Relaxed structures: HfTiO4

Superlattices of HfTiO4 and ZrTiO4 were built with (100) interfaces. Each has n planes of Hf and then n of Zr, and n was varied. Indices refer to the conventional cell of the ordered crystal (P21212). Each stands free: its atoms and lattice relaxed, so the two kinds of layer share one in-plane lattice. The two pure crystals are given unstrained, in the same structure.

HfZrTi2O8 (P2), 1 + 1 superlattice, relaxed in PBEsol (VASP):
{"group": "P2", "cell": {"a": 4.712, "b": 5.618, "c": 5.072, "beta": 90.31}, "sites": [["Hf", "1d", 0.5, 0.0824, 0.5], ["O", "2e", 0.2203, 0.8519, 0.3417], ["O", "2e", 0.235, 0.6241, 0.824], ["O", "2e", 0.264, 0.3732, 0.3239], ["O", "2e", 0.2833, 0.1479, 0.8373], ["Ti", "1b", 0, 0.5718, 0.5], ["Ti", "1c", 0.5, 0.4286, 0], ["Zr", "1a", 0, 0.9229, 0]]}

HfZrTi2O8 (P21), 2 + 2 superlattice, relaxed in PBEsol (VASP):
{"group": "P2_1", "cell": {"a": 5.619, "b": 5.072, "c": 9.423, "beta": 90.01}, "sites": [["Hf", "2a", 0.0822, 0.4979, 0.8762], ["O", "2a", 0.1463, 0.1591, 0.9848], ["O", "2a", 0.1476, 0.8361, 0.7671], ["O", "2a", 0.1486, 0.8427, 0.2642], ["O", "2a", 0.1496, 0.162, 0.4835], ["O", "2a", 0.3721, 0.3231, 0.7575], ["O", "2a", 0.3741, 0.6734, 0.9926], ["O", "2a", 0.3751, 0.6788, 0.4929], ["O", "2a", 0.3769, 0.3247, 0.2569], ["Ti", "2a", 0.4275, 0.9989, 0.8753], ["Ti", "2a", 0.4293, 0.0012, 0.3747], ["Zr", "2a", 0.0773, 0.5023, 0.3738]]}

ZrTiO4 (P21212), relaxed in PBEsol (VASP):
{"group": "P2_12_12", "cell": {"a": 4.729, "b": 5.081, "c": 5.631}, "sites": [["O", "4c", 0.2172, 0.3397, 0.1495], ["O", "4c", 0.2368, 0.8229, 0.375], ["Ti", "2b", 0, 0.5, 0.4301], ["Zr", "2a", 0, 0, 0.0779]]}
